Tetragonal BaLaFe2O5 from first principles

This crystal was modelled from BaSmFe2O5 (Pmmm) by replacing Sm by La.

Structure relaxed by PBEsol in the program VASP. Relaxed separately: the machine-learned potential SevenNet-0 and r2SCAN (VASP).

Computing times, on virtual CPUs of a shared Intel Xeon server
Method | k-points | One run
PBEsol (VASP) | 9×9×5 | not given
r2SCAN (VASP) | 9×9×5 | not given
HLE17 (VASP) | 9×9×5 | not given
HSE06 (VASP) | 5×5×3 | not given
SevenNet-0 | n/a | under 1 s on 1 CPU
PBEsol+DMFT (w2dynamics) | 10×10×6 | 6.1 min on 8 CPUs
One run is the wall time to compute the 9-atom cell from scratch, at fixed geometry with those k-points, plus any analysis of its bands, orbitals and charges, which differs between methods. DMFT's k-points and times are for primitive cells, which can have fewer atoms, and one run covers its bands and all the iterations of its loop.

A machine-learned potential finds that this structure, once disturbed, distorts and gains at least 16 meV per atom. PBEsol often misses the gap of magnetic compounds like this one. The density of states is a broadened average over interpolated bands, and can be 20% or more from the value at the Fermi level itself. The spins were started parallel, and another order may lie lower.

The crystal is tetragonal (P4/mmm). Its primitive cell in JSON:
{"lattice_angstrom": [[3.9025, 0.0, 0.0], [0.0, 3.9025, 0.0], [0.0, 0.0, 7.5071]], "species": ["O", "O", "O", "O", "O", "Fe", "Fe", "Ba", "La"], "fractional": [[0.5, 0.5, 0.0], [0.0, 0.5, 0.2908], [0.0, 0.5, 0.7092], [0.5, 0.0, 0.2908], [0.5, 0.0, 0.7092], [0.5, 0.5, 0.2628], [0.5, 0.5, 0.7372], [0.0, 0.0, 0.0], [0.0, 0.0, 0.5]]}

At 0 K, SevenNet-0 finds it unstable, with imaginary vibration at the zone centre (down to 109i cm⁻¹).

Property | Method and value
Formation energy (eV/atom) | PBEsol gives −2.288
Spin moment per atom (μB) | PBEsol gives 0.79, r2SCAN gives 0.99
Volume per atom (Å³) | PBEsol gives 12.70, SevenNet-0 gives 14.20
Bulk modulus (GPa) | SevenNet-0 gives 110
Density of states at E_F (states/eV per atom) | PBEsol gives 0.42, r2SCAN gives 0.23

It has no band gap in PBEsol, and the states at the Fermi level are mainly Fe d. Dynamical mean-field theory (PBEsol+DMFT in w2dynamics; U = 7.2 eV and J = 0.82 eV on Fe d; a static U of 8 eV on O p; no 4f states) describes the paramagnet at 600 K. Such results depend on U and J, and some true Mott insulators stay metals. The paramagnet is a bad metal, in which d electrons of Fe scatter too strongly to form quasiparticles, so it has no mass enhancement. It has unscreened d moments of up to 4.2 μB.